Magnetic moments of CsMn3P5O19 (Cm)

The starting structure is that of CsTi3P5O19 (Cm), with Ti replaced by Mn.

Method
VASP relaxed the atoms and the lattice in PBE+U, with PBE PAW potentials (O, P, Mn_pv, Cs_sv), a 520 eV cutoff, Gaussian smearing of 0.05 eV, U = 3.9 eV on Mn d and 3×3×4 k-points along the computed cell's own vectors. r2SCAN was run once at that geometry, with no U, from the same starting spins. The spins are collinear and spin–orbit coupling is left out, so no moment has an orbital part. An atom's moment is the part within a sphere round it, so the atoms' moments needn't add up to the cell's. In a test, such moments on V to Ni lay typically 0.2 to 0.4 μB from measured ordered moments. In a test, a search of spin orders like the one below ended with antiparallel spins for three in four known antiferromagnets, and with parallel ones for seven in eight ferromagnets.

Computing times, on virtual CPUs of a shared server
Method | k-points | Work | Runs | Total CPU time
PBE+U (VASP) | 3×3×4 | 1 cell of 28 atoms, relaxed | 5 | 2.7 h
r2SCAN (VASP) | 3×3×4 | 1 cell of 28 atoms, fixed geometry | 1 | 79 min
A total includes any relaxation, mostly from another method's geometry, and further runs for band edges, spin states, other properties or references, whose cells and meshes can differ.

The PBE+U formation energy is against the pure elements, each relaxed by the same method but with no U on Mn. It includes the fitted corrections of Wang et al. (2021) that the Materials Project uses: −0.687 eV for each O and −1.668 eV for each Mn. In a test on known compounds, such values lay typically 0.05 eV per atom from measured enthalpies, and over 0.18 in one case of ten. It doesn't show whether the crystal is stable against other compounds.

Results
Net spin moment of the 28-atom cell: PBE+U gives 9.00 μB, r2SCAN gives 9.00 μB
Formation energy: PBE+U gives −2.388 eV/atom
Volume: PBE+U gives 13.99 Å³ per atom

In PBE+U the state given has parallel spins, and a gap at the computed k-points. Its spins started with sizes of 5 μB on Mn. The crystal was first relaxed from a start with parallel spins, and two other patterns of signs were then tried at that geometry. The first state is the one given. The nearest other had antiparallel spins that don't cancel, with a net moment of 3.00 μB for this cell, and lay 2 meV per atom of Mn above it. So small a difference leaves the true order open. The relaxation kept the symmetry of the atoms and their starting spins. Any distortions of under 0.02 Å were then averaged out.

Structure
The crystal is monoclinic, Cm (No. 8), with a = 9.276 Å, b = 14.047 Å, c = 6.244 Å, β = 105.6°. These and the sites are of the conventional cell, and the computed one has 28 atoms.

Element | Site | Position | Spin moment in PBE+U (μB) | Spin moment in r2SCAN (μB)
O | 4b | 0.0730, 0.4079, 0.2559 | −0.02 | 0.02
O | 4b | 0.3755, 0.1370, 0.4866 | −0.02 | 0.00
O | 4b | 0.3595, 0.1085, 0.8645 | −0.03 | 0.00
O | 4b | 0.4188, 0.2608, 0.1441 | −0.02 | 0.01
O | 4b | 0.1638, 0.1683, 0.1240 | −0.04 | 0.00
O | 2a | 0.7815, 0, 0.1596 | −0.05 | −0.01
O | 4b | 0.1208, 0.4003, 0.7882 | 0.00 | 0.03
O | 2a | 0.7719, 0, 0.5412 | −0.04 | 0.00
O | 2a | 0.2977, 0, 0.1795 | −0.16 | 0.01
O | 4b | 0.4958, 0.2557, 0.7772 | 0.00 | 0.00
O | 4b | 0.4291, 0.4107, 0.9085 | −0.04 | 0.00
P | 4b | 0.0003, 0.1841, 0.0019 | 0.01 | 0.01
P | 2a | 0.6677, 0, 0.3024 | 0.01 | 0.01
P | 4b | 0.4651, 0.1447, 0.7276 | 0.00 | 0.00
Mn | 4b | 0.3687, 0.1223, 0.1732 | 3.14 | 2.86
Mn | 2a | 0.7643, 0, 0.8478 | 3.11 | 2.84
Cs | 2a | 0.0967, 0, 0.5194 | 0.00 | 0.00